Relaxed structures: MgHg2S2Se

Films of MgHg2S2Se with (11-20) faces were cut to different thicknesses. Each has the bulk's composition, and bare surfaces. Indices refer to the conventional cell of the ordered crystal (P3m1). The in-plane lattice was held at the bulk's, and all atoms relaxed.

The (11-20) surface of MgHg2S2Se (P3m1), 4.2 Å film, relaxed in PBEsol (Quantum ESPRESSO):
12
Lattice="10.1819 0 0 0 7.23 0 0 0 15.0883" pbc="T T F"
Se 5.111 6.631 6.11
S 2.532 3.01 6.326
S 8.997 1.33 6.743
Hg 0.421 3.655 7.127
Hg 7.188 5.847 7.115
Mg 3.751 4.832 7.452
Mg 3.751 1.217 7.637
Hg 0.421 0.04 7.961
Hg 7.188 2.232 7.973
S 8.997 4.945 8.345
S 2.532 6.625 8.762
Se 5.111 3.016 8.978

The (11-20) surface of MgHg2S2Se (P3m1), 6.3 Å film, relaxed in PBEsol (Quantum ESPRESSO):
18
Lattice="10.1819 0 0 0 7.23 0 0 0 17.1766" pbc="T T F"
Se 5.854 5.972 6.181
S 9.423 1.247 6.358
S 2.572 3.702 6.532
Hg 7.026 0.938 6.821
Mg 3.424 5.897 6.904
Hg 0.162 3.453 6.986
S 2.52 0.147 8.588
Hg 10.057 0.164 8.588
Mg 3.243 2.536 8.588
Se 5.836 2.486 8.588
S 9.143 4.996 8.588
Hg 6.463 5.095 8.588
Hg 0.162 3.453 10.19
Mg 3.424 5.897 10.272
Hg 7.026 0.938 10.356
S 2.572 3.702 10.644
S 9.423 1.247 10.818
Se 5.854 5.972 10.996

The (11-20) surface of MgHg2S2Se (P3m1), 8.4 Å film, relaxed in PBEsol (Quantum ESPRESSO):
24
Lattice="10.1819 0 0 0 7.23 0 0 0 19.2649" pbc="T T F"
Se 5.846 6.111 6.049
S 9.312 1.336 6.344
S 2.585 3.663 6.544
Hg 6.933 1.015 7.032
Mg 3.557 5.777 7.112
Hg 0.214 3.413 7.162
Hg 6.774 4.9 8.138
Hg 10.145 7.214 8.243
Mg 3.234 2.438 8.513
S 2.523 0.062 8.686
Se 5.81 2.525 8.792
S 9.248 4.927 8.755
S 9.248 1.312 10.51
Se 5.81 6.14 10.472
S 2.523 3.677 10.579
Mg 3.234 6.053 10.751
Hg 10.145 3.599 11.022
Hg 6.774 1.285 11.126
Hg 0.214 7.028 12.103
Mg 3.557 2.162 12.153
Hg 6.933 4.63 12.233
S 2.585 0.048 12.721
S 9.312 4.951 12.921
Se 5.846 2.496 13.216
